Sn3Ge2 (P4/mbm)

This crystal was derived from Hf3Ge2 (P4/mbm) by replacing Hf by Al, then replacing Al by Sn.

Method
The geometry is from PBE (VASP, 520 eV cutoff) under symmetry constraints. Values from the machine-learned potential PET-OMat-S and TPSS (VASP) follow a separate relaxation.

Computing times, on virtual CPUs of a shared server
Method | k-points | One run
PBE (VASP) | 5×5×11 | 2.9 min on 2 CPUs
TPSS (VASP) | 5×5×11 | 4 min on 1 CPU
PET-OMat-S | n/a | under 1 s on 1 CPU
One run is the wall time to compute the 10-atom cell from scratch, at fixed geometry with those k-points, plus any analysis of its bands, orbitals and charges, which differs between methods.

The density of states is a broadened average over interpolated bands, and can be 20% or more from the value at the Fermi level itself.

Structure
The crystal is tetragonal (P4/mbm). Its primitive cell in JSON:
{"lattice_angstrom": [[8.0214, 0.0, 0.0], [0.0, 8.0214, 0.0], [0.0, 0.0, 3.8479]], "species": ["Ge", "Ge", "Ge", "Ge", "Sn", "Sn", "Sn", "Sn", "Sn", "Sn"], "fractional": [[0.634, 0.134, 0.0], [0.366, 0.866, 0.0], [0.134, 0.366, 0.0], [0.866, 0.634, 0.0], [0.0, 0.0, 0.0], [0.5, 0.5, 0.0], [0.1552, 0.6552, 0.5], [0.8448, 0.3448, 0.5], [0.6552, 0.8448, 0.5], [0.3448, 0.1552, 0.5]]}

Properties
Formation energy (eV/atom): PBE gives 0.172, PET-OMat-S gives 0.163
Volume per atom (Å³): PBE gives 24.76, PET-OMat-S gives 24.68, TPSS gives 24.05
Bulk modulus (GPa): PET-OMat-S gives 49
Density of states at E_F (states/eV per atom): PBE gives 0.52, TPSS gives 0.52

It has no band gap in PBE, and the states at the Fermi level are mainly Sn p and Ge p.

Stability
At 0 K, PET-OMat-S finds it unstable, with imaginary vibration in a supercell of 20 atoms (down to 31i cm⁻¹). In PBE it is unstable against its elements.